Relaxed structures: EuCo2Al9

Hydrostatic pressure was applied to EuCo2Al9. The atoms and the lattice relaxed at each pressure.

EuCo2Al9 (P6/mmm), at 5 GPa, spin-polarized, relaxed in PBE (VASP):
{"group": "P6/mmm", "cell": {"a": 7.753, "c": 3.799}, "sites": [["Al", "3f", 0, 0.5, 0], ["Al", "6m", 0.2109, 0.4218, 0.5], ["Co", "2c", "1/3", "2/3", 0], ["Eu", "1a", 0, 0, 0]]}

EuCo2Al9 (P6/mmm), at 10 GPa, spin-polarized, relaxed in PBE (VASP):
{"group": "P6/mmm", "cell": {"a": 7.654, "c": 3.734}, "sites": [["Al", "3f", 0, 0.5, 0], ["Al", "6m", 0.2096, 0.4191, 0.5], ["Co", "2c", "1/3", "2/3", 0], ["Eu", "1a", 0, 0, 0]]}

EuCo2Al9 (P6/mmm), at 15 GPa, spin-polarized, relaxed in PBE (VASP):
{"group": "P6/mmm", "cell": {"a": 7.571, "c": 3.677}, "sites": [["Al", "3f", 0, 0.5, 0], ["Al", "6m", 0.2084, 0.4169, 0.5], ["Co", "2c", "1/3", "2/3", 0], ["Eu", "1a", 0, 0, 0]]}
